Relaxed structures: MgO

The crystal structure of MgO was changed from rocksalt to Pm-3n, wurtzite or P63/mmc. The composition was held, and the atoms and the lattice relaxed within each structure's symmetry.

MgO (P63/mmc), relaxed in PBE (VASP):
{"group": "P6_3/mmc", "cell": {"a": 3.517, "c": 4.23}, "sites": [["Mg", "2c", "1/3", "2/3", 0.25], ["O", "2d", "1/3", "2/3", 0.75]]}
